Relaxed structures: IrWO5

In IrWO5, one O atom in 20 (next to 2 Ir and 1 W) was replaced by N, F or Cl. All runs used one cell of 28 atoms, in which the atoms and the lattice relaxed.

IrWO5 (Amm2), relaxed in r2SCAN:
{"group": "Amm2", "cell": {"a": 3.762, "b": 3.92, "c": 12.337}, "sites": [["Ir", "2a", 0, 0, 0.1517], ["O", "2a", 0, 0, 0.3201], ["O", "2a", 0, 0, 0.6852], ["O", "2a", 0, 0, 0.9946], ["O", "2b", 0.5, 0, 0.1532], ["O", "2b", 0.5, 0, 0.8449], ["W", "2a", 0, 0, 0.8503]]}

IrWO5 (Amm2), relaxed in HSE06:
{"group": "Amm2", "cell": {"a": 3.744, "b": 3.911, "c": 12.282}, "sites": [["Ir", "2a", 0, 0, 0.8476], ["O", "2a", 0, 0, 0.006], ["O", "2a", 0, 0, 0.3146], ["O", "2a", 0, 0, 0.6798], ["O", "2b", 0.5, 0, 0.155], ["O", "2b", 0.5, 0, 0.8472], ["W", "2a", 0, 0, 0.1498]]}

IrWO5 (Amm2), relaxed in HSEsol:
{"group": "Amm2", "cell": {"a": 3.726, "b": 3.887, "c": 12.203}, "sites": [["Ir", "2a", 0, 0, 0.1524], ["O", "2a", 0, 0, 0.3203], ["O", "2a", 0, 0, 0.6849], ["O", "2a", 0, 0, 0.9944], ["O", "2b", 0.5, 0, 0.1534], ["O", "2b", 0.5, 0, 0.8445], ["W", "2a", 0, 0, 0.8501]]}

N substituting for O (next to 2 Ir and 1 W) in IrWO5 (Amm2), 1 in 20, relaxed in r2SCAN:
28
Lattice="1.9592 -3.7597 -6.1739 -1.9592 3.7597 -6.1739 7.8379 0.0005 0" pbc="T T T"
O 0 0 -12.297
O 3.919 0 -12.266
W 0 0 -10.491
W 3.919 0 -10.461
O 1.954 -0.005 -10.139
O 5.884 0.005 -10.139
N 0 0 -8.457
O 3.919 0 -8.488
O 1.989 -1.876 -8.059
O 5.851 -1.876 -8.055
O 1.987 1.876 -8.055
O 5.848 1.876 -8.059
Ir 1.87 0 -8.049
Ir 5.968 0 -8.049
O 1.901 0.007 -6.111
O 5.937 -0.007 -6.111
O 1.966 -1.872 -4.278
O 5.872 -1.874 -4.26
W 1.957 0 -4.328
W 5.881 0.001 -4.328
O 1.966 1.874 -4.26
O 5.872 1.872 -4.278
O 3.919 0 -3.958
O 0 0 -3.95
O 1.958 -0.025 -2.286
O 5.88 0.025 -2.286
Ir 0 0 -1.868
Ir 3.919 0 -1.858

N substituting for O (next to 2 Ir and 1 W) in IrWO5 (Amm2), 1 in 20, relaxed in PBEsol:
28
Lattice="1.9562 -3.7563 -6.1609 -1.9562 3.7563 -6.1609 7.8254 0.0004 0" pbc="T T T"
O 0 0 -12.274
O 3.913 0 -12.25
W 0 0 -10.457
W 3.913 0 -10.439
O 1.954 -0.005 -10.112
O 5.872 0.005 -10.112
O 3.913 0 -8.462
N 0 0 -8.434
O 1.992 -1.876 -8.047
O 5.836 -1.876 -8.045
Ir 1.872 0 -8.029
Ir 5.953 0 -8.029
O 1.989 1.876 -8.045
O 5.834 1.876 -8.047
O 1.903 0.007 -6.107
O 5.922 -0.007 -6.107
O 1.962 -1.87 -4.271
O 5.864 -1.873 -4.255
W 1.954 -0.001 -4.316
W 5.872 0.001 -4.316
O 1.962 1.873 -4.255
O 5.864 1.87 -4.271
O 0 0 -3.937
O 3.913 0 -3.944
O 1.955 -0.028 -2.276
O 5.87 0.028 -2.276
Ir 0 0 -1.859
Ir 3.913 0 -1.853

N substituting for O (next to 2 Ir and 1 W) in IrWO5 (Amm2), 1 in 20, relaxed in HSE06:
28
Lattice="1.9535 -3.7421 -6.1495 -1.9535 3.7421 -6.1495 7.8168 0.0015 0" pbc="T T T"
O 0 0 -12.251
O 3.908 0.001 -12.21
W 0 0 -10.467
W 3.908 0.001 -10.422
O 1.945 -0.002 -10.097
O 5.872 0.004 -10.097
O 3.908 0.001 -8.456
N 0 0 -8.418
O 1.976 -1.86 -8.024
O 5.851 -1.861 -8.013
Ir 1.859 0 -8.024
Ir 5.958 0.001 -8.024
O 1.966 1.862 -8.013
O 5.841 1.862 -8.024
O 1.89 0.002 -6.077
O 5.926 0 -6.077
O 1.959 -1.867 -4.257
W 1.952 0.001 -4.307
W 5.865 0 -4.307
O 5.858 1.869 -4.257
O 5.857 -1.864 -4.247
O 1.96 1.866 -4.247
O 0 0 -3.932
O 3.908 0.001 -3.94
O 1.954 -0.017 -2.283
O 5.863 0.019 -2.283
Ir 0 0 -1.873
Ir 3.908 0.001 -1.858

N substituting for O (next to 2 Ir and 1 W) in IrWO5 (Amm2), 1 in 20, relaxed in HSEsol:
28
Lattice="1.942 -3.7238 -6.1088 -1.942 3.7238 -6.1088 7.7709 0.0015 0" pbc="T T T"
O 0 0 -12.171
O 3.885 0.001 -12.136
W 0 0 -10.389
W 3.885 0.001 -10.354
O 1.936 -0.003 -10.03
O 5.835 0.004 -10.03
N 0 0 -8.359
O 3.885 0.001 -8.389
O 1.965 -1.853 -7.977
O 5.816 -1.853 -7.97
Ir 1.856 0 -7.972
Ir 5.915 0.001 -7.972
O 1.955 1.855 -7.97
O 5.806 1.854 -7.977
O 1.884 0.005 -6.043
O 5.887 -0.003 -6.043
W 1.94 0.001 -4.277
W 5.831 0.001 -4.277
O 1.947 -1.856 -4.226
O 5.823 -1.856 -4.212
O 1.948 1.858 -4.212
O 5.823 1.858 -4.226
O 0 0 -3.907
O 3.885 0.001 -3.914
O 1.943 -0.017 -2.262
O 5.828 0.019 -2.262
Ir 0 0 -1.859
Ir 3.885 0.001 -1.848

F substituting for O (next to 2 Ir and 1 W) in IrWO5 (Amm2), 1 in 20, relaxed in r2SCAN:
28
Lattice="1.9678 -3.7644 -6.2007 -1.9678 3.7644 -6.2007 7.8717 0.0003 0" pbc="T T T"
O 0 0 -12.368
O 3.936 0 -12.359
W 0 0 -10.632
W 3.936 0 -10.594
O 1.954 0.011 -10.16
O 5.917 -0.01 -10.16
O 3.936 0 -8.543
F 0 0 -8.329
O 1.908 -1.881 -8.112
O 5.962 -1.88 -8.079
Ir 2.061 -0.003 -8.066
Ir 5.81 0.003 -8.066
O 1.91 1.88 -8.079
O 5.963 1.881 -8.112
O 2.065 -0.042 -6.118
O 5.807 0.043 -6.118
O 5.909 -1.883 -4.312
W 1.979 0.004 -4.336
W 5.893 -0.003 -4.336
O 1.962 1.883 -4.312
O 1.963 -1.913 -4.221
O 5.909 1.913 -4.221
O 0 0 -3.986
O 3.936 0 -3.948
O 5.9 -0.052 -2.316
O 1.972 0.052 -2.316
Ir 0 0 -1.93
Ir 3.936 0 -1.892

F substituting for O (next to 2 Ir and 1 W) in IrWO5 (Amm2), 1 in 20, relaxed in PBEsol:
28
Lattice="1.9712 -3.7578 -6.1775 -1.9712 3.7578 -6.1775 7.8855 0.0004 0" pbc="T T T"
O 0 0 -12.328
O 3.943 0 -12.317
W 0 0 -10.581
W 3.943 0 -10.541
O 1.958 0.01 -10.122
O 5.927 -0.009 -10.122
O 3.943 0 -8.501
F 0 0 -8.317
O 1.902 -1.877 -8.09
O 5.979 -1.876 -8.059
O 1.906 1.876 -8.059
O 5.984 1.877 -8.09
Ir 2.063 -0.003 -8.035
Ir 5.823 0.003 -8.035
O 2.06 -0.039 -6.104
O 5.826 0.039 -6.104
O 5.919 -1.879 -4.293
W 1.981 0.003 -4.314
W 5.904 -0.003 -4.314
O 1.966 1.879 -4.293
O 1.967 -1.905 -4.208
O 5.919 1.905 -4.208
O 0 0 -3.968
O 3.943 0 -3.934
O 5.91 -0.059 -2.296
O 1.976 0.06 -2.296
Ir 0 0 -1.914
Ir 3.943 0 -1.88

F substituting for O (next to 2 Ir and 1 W) in IrWO5 (Amm2), 1 in 20, relaxed in HSE06:
28
Lattice="1.9653 -3.7544 -6.1731 -1.9653 3.7544 -6.1731 7.8429 -0.0096 0" pbc="T T T"
O 0 0 -12.31
O 3.921 -0.005 -12.292
W 0 0 -10.592
W 3.921 -0.005 -10.537
O 1.946 0.001 -10.119
O 5.897 -0.011 -10.119
O 3.921 -0.005 -8.509
F 0 0 -8.269
O 1.987 -1.892 -8.073
O 5.856 1.882 -8.073
O 6.023 -1.878 -8.043
Ir 2.048 -0.002 -8.034
Ir 5.795 -0.008 -8.034
O 1.82 1.869 -8.043
O 2.062 -0.048 -6.083
O 5.781 0.038 -6.083
O 5.884 -1.882 -4.296
W 1.972 0.001 -4.316
W 5.87 -0.01 -4.316
O 1.959 1.872 -4.296
O 1.961 -1.914 -4.205
O 5.882 1.904 -4.205
O 0 0 -3.986
O 3.921 -0.005 -3.924
O 1.956 0.03 -2.309
O 5.886 -0.04 -2.309
Ir 0 0 -1.936
Ir 3.921 -0.005 -1.881

F substituting for O (next to 2 Ir and 1 W) in IrWO5 (Amm2), 1 in 20, relaxed in HSEsol:
28
Lattice="1.9526 -3.7351 -6.1293 -1.9526 3.7351 -6.1293 7.793 -0.0092 0" pbc="T T T"
O 0 0 -12.227
O 3.896 -0.005 -12.21
W 0 0 -10.511
W 3.896 -0.005 -10.459
O 1.934 0.002 -10.047
O 5.859 -0.011 -10.047
O 3.896 -0.005 -8.44
F 0 0 -8.213
O 1.969 -1.88 -8.032
O 5.968 -1.868 -7.996
Ir 2.032 -0.003 -7.979
Ir 5.761 -0.006 -7.979
O 1.825 1.859 -7.996
O 5.824 1.871 -8.032
O 2.044 -0.049 -6.045
O 5.749 0.04 -6.045
O 5.847 -1.872 -4.259
W 1.959 0 -4.282
W 5.834 -0.009 -4.282
O 1.946 1.863 -4.259
O 1.948 -1.903 -4.165
O 5.845 1.893 -4.165
O 0 0 -3.957
O 3.896 -0.005 -3.9
O 1.945 0.031 -2.284
O 5.848 -0.04 -2.284
Ir 0 0 -1.918
Ir 3.896 -0.005 -1.867

Cl substituting for O (next to 2 Ir and 1 W) in IrWO5 (Amm2), 1 in 20, relaxed in r2SCAN (doubtful: the cells may differ in a second way, such as a distortion that only some of them made, so their differences needn't come from the stated change):
28
Lattice="1.9717 -3.7467 -6.2455 -1.9562 3.7734 -6.2566 7.8641 0.0045 -0.0101" pbc="T T T"
W 7.861 0.007 -10.825
W 3.924 0.001 -10.711
O 1.923 0.029 -10.257
O 5.945 -0.017 -10.263
O 3.944 -0.166 -8.758
O 5.648 1.908 -8.325
O 1.955 -1.869 -8.228
O 2.283 1.902 -8.219
O 5.915 -1.855 -8.118
Ir 2.088 0.018 -8.117
Ir 5.795 0.037 -8.127
Cl 0.016 0.532 -7.335
O 2.284 -0.138 -6.165
O 5.585 0.056 -6.175
O 1.972 3.754 -6.242
O 1.938 1.838 -4.46
O 5.89 -1.883 -4.382
W 2.001 -0.013 -4.401
W 5.852 -0.014 -4.405
O 5.907 1.927 -4.315
O 1.95 -1.947 -4.233
O 7.858 -0.01 -4.093
O 3.927 0.007 -3.952
O 1.975 -0.045 -2.365
O 5.89 0.099 -2.401
Ir 7.85 0.002 -2.032
Ir 3.948 -0.001 -1.911
O 7.849 0 -0.054

Cl substituting for O (next to 2 Ir and 1 W) in IrWO5 (Amm2), 1 in 20, relaxed in PBEsol (doubtful: the cells may differ in a second way, such as a distortion that only some of them made, so their differences needn't come from the stated change):
28
Lattice="1.9697 -3.7464 -6.2228 -1.9541 3.7677 -6.2306 7.855 0.0039 -0.0101" pbc="T T T"
W 7.853 0.001 -10.764
W 3.921 -0.007 -10.661
O 1.926 0.022 -10.214
O 5.93 -0.021 -10.222
O 3.94 -0.204 -8.706
O 5.627 1.899 -8.285
O 1.906 -1.866 -8.204
O 2.288 1.895 -8.192
O 5.961 -1.856 -8.106
Ir 2.079 0.014 -8.089
Ir 5.798 0.031 -8.098
Cl 0.017 0.589 -7.35
O 2.248 -0.143 -6.153
O 5.614 0.034 -6.162
O 1.966 3.755 -6.224
O 5.883 -1.891 -4.354
W 1.99 -0.019 -4.379
W 5.849 -0.018 -4.38
O 1.936 1.835 -4.449
O 5.895 1.914 -4.308
O 1.947 -1.942 -4.212
O 7.848 -0.013 -4.064
O 3.921 0.002 -3.943
O 5.885 0.087 -2.383
O 1.974 -0.03 -2.345
Ir 7.844 0.001 -2.008
Ir 3.942 -0.002 -1.902
O 7.846 0.007 -0.05

Cl substituting for O (next to 2 Ir and 1 W) in IrWO5 (Amm2), 1 in 20, relaxed in HSE06 (doubtful: the cells may differ in a second way, such as a distortion that only some of them made, so their differences needn't come from the stated change):
28
Lattice="1.9616 -3.7299 -6.2181 -1.9508 3.7628 -6.2344 7.833 0.0044 -0.0071" pbc="T T T"
W 7.827 0.007 -10.781
W 3.906 0.01 -10.653
O 1.912 0.025 -10.213
O 5.916 -0.014 -10.23
O 3.922 -0.145 -8.719
O 5.624 1.904 -8.389
O 1.959 -1.865 -8.152
O 2.284 1.902 -8.245
Ir 2.066 0.03 -8.078
Ir 5.772 0.051 -8.085
O 5.855 -1.855 -8.048
Cl 0.009 0.564 -7.308
O 5.879 3.724 -6.279
O 1.957 3.712 -6.201
O 2.254 -0.105 -6.128
O 5.576 0.084 -6.129
O 5.862 -1.872 -4.39
W 1.989 -0.004 -4.378
W 5.835 -0.009 -4.374
O 1.931 1.832 -4.414
O 5.882 1.926 -4.277
O 1.947 -1.94 -4.241
O 7.827 -0.002 -4.085
O 3.911 0.017 -3.933
O 1.963 -0.065 -2.352
O 5.867 0.096 -2.387
Ir 7.825 -0.009 -2.023
Ir 3.928 -0.011 -1.9

Cl substituting for O (next to 2 Ir and 1 W) in IrWO5 (Amm2), 1 in 20, relaxed in HSEsol (doubtful: the cells may differ in a second way, such as a distortion that only some of them made, so their differences needn't come from the stated change):
28
Lattice="1.9519 -3.7124 -6.1717 -1.9393 3.7432 -6.1862 7.787 0.0025 -0.0082" pbc="T T T"
W 7.783 0.004 -10.689
W 3.885 0.006 -10.572
O 5.879 -0.02 -10.151
O 1.903 0.026 -10.136
O 3.901 -0.16 -8.647
O 5.592 1.89 -8.324
O 2.272 1.89 -8.183
O 1.941 -1.854 -8.107
O 5.84 -1.846 -7.999
Ir 2.053 0.029 -8.021
Ir 5.745 0.048 -8.029
Cl 0.012 0.579 -7.26
O 1.943 3.696 -6.161
O 5.843 3.709 -6.231
O 2.236 -0.115 -6.09
O 5.553 0.079 -6.093
O 5.827 -1.866 -4.351
O 1.92 1.821 -4.385
W 1.974 -0.008 -4.343
W 5.802 -0.011 -4.34
O 1.933 -1.929 -4.189
O 5.847 1.911 -4.236
O 7.78 -0.005 -4.054
O 3.887 0.014 -3.91
O 5.833 0.088 -2.362
O 1.955 -0.057 -2.327
Ir 7.778 -0.01 -2.004
Ir 3.904 -0.012 -1.889
